Crystal record: AuSbTe2 (Cmmm)

The starting structure is a calculated one from the Alexandria database (agm004187739).

PBEsol: plane-wave DFT (VASP), gave the structure
HSE06: hybrid DFT (VASP), relaxed for itself
PET-MAD-S 1.6: machine-learned potential, relaxed for itself
r2SCAN: meta-GGA DFT (VASP), relaxed for itself

Computing times, on virtual CPUs of a shared Intel Xeon server
Method | k-points | One run
PBEsol (VASP) | 8×8×9 | 63 s on 1 CPU
r2SCAN (VASP) | 8×8×9 | 2.7 min on 2 CPUs
HSE06 (VASP) | 6×6×8 | 5 min on 16 CPUs
PET-MAD-S 1.6 | n/a | under 1 s on 1 CPU
One run is the wall time to compute the 4-atom cell from scratch, at fixed geometry with those k-points, plus any analysis of its bands, orbitals and charges, which differs between methods. HSE06 (VASP) takes its exact exchange from every second k-point along each axis.

HSE06 tends to make a metal's bands too wide and its moments too large, so a GGA is often nearer to measurement. The density of states is a broadened average over interpolated bands, and can be 20% or more from the value at the Fermi level itself.

data_AuSbTe2
_symmetry_space_group_name_H-M 'Cmmm'
_symmetry_Int_Tables_number 65
_cell_length_a 5.912
_cell_length_b 8.378
_cell_length_c 4.217
_cell_angle_alpha 90
_cell_angle_beta 90
_cell_angle_gamma 90
loop_
_atom_site_label
_atom_site_fract_x
_atom_site_fract_y
_atom_site_fract_z
Sb1 0 0.5 0
Te1 0 0.231 0.5
Au1 0 0 0

At 0 K, PBEsol finds no imaginary vibration at the zone centre, though r2SCAN finds it unstable against strain.

Property | Method and value
Formation energy (eV/atom) | PBEsol gives −0.033, HSE06 gives −0.011, PET-MAD-S 1.6 gives −0.002, r2SCAN gives 0.004
Volume per atom (Å³) | PBEsol gives 26.11, HSE06 gives 26.79, PET-MAD-S 1.6 gives 27.11, r2SCAN gives 27.05
Bulk modulus (GPa) | PBEsol gives 74, PET-MAD-S 1.6 gives 62
Density of states at E_F (states/eV per atom) | PBEsol gives 0.47, HSE06 gives 0.32, r2SCAN gives 0.46
Shear modulus (GPa) | PBEsol gives 24, PET-MAD-S 1.6 gives 26
Debye temperature from elasticity (K) | PBEsol gives 182, PET-MAD-S 1.6 gives 190
Highest phonon at Γ (cm⁻¹) | PBEsol gives 165, PET-MAD-S 1.6 gives 175, r2SCAN gives 158

It has no band gap in PBEsol. It has none in HSE06 either.